Relaxed structures: Cu

In pure Cu, a fraction x of the Cu atoms was replaced by Al. Every composition used one cell of 4 atoms, and the atoms and the lattice relaxed.

Al3Cu (Pm-3m), relaxed in LDA (Quantum ESPRESSO):
{"group": "Pm-3m", "cell": {"a": 3.852}, "sites": [["Al", "3d", 0, 0, 0.5], ["Cu", "1b", 0.5, 0.5, 0.5]]}
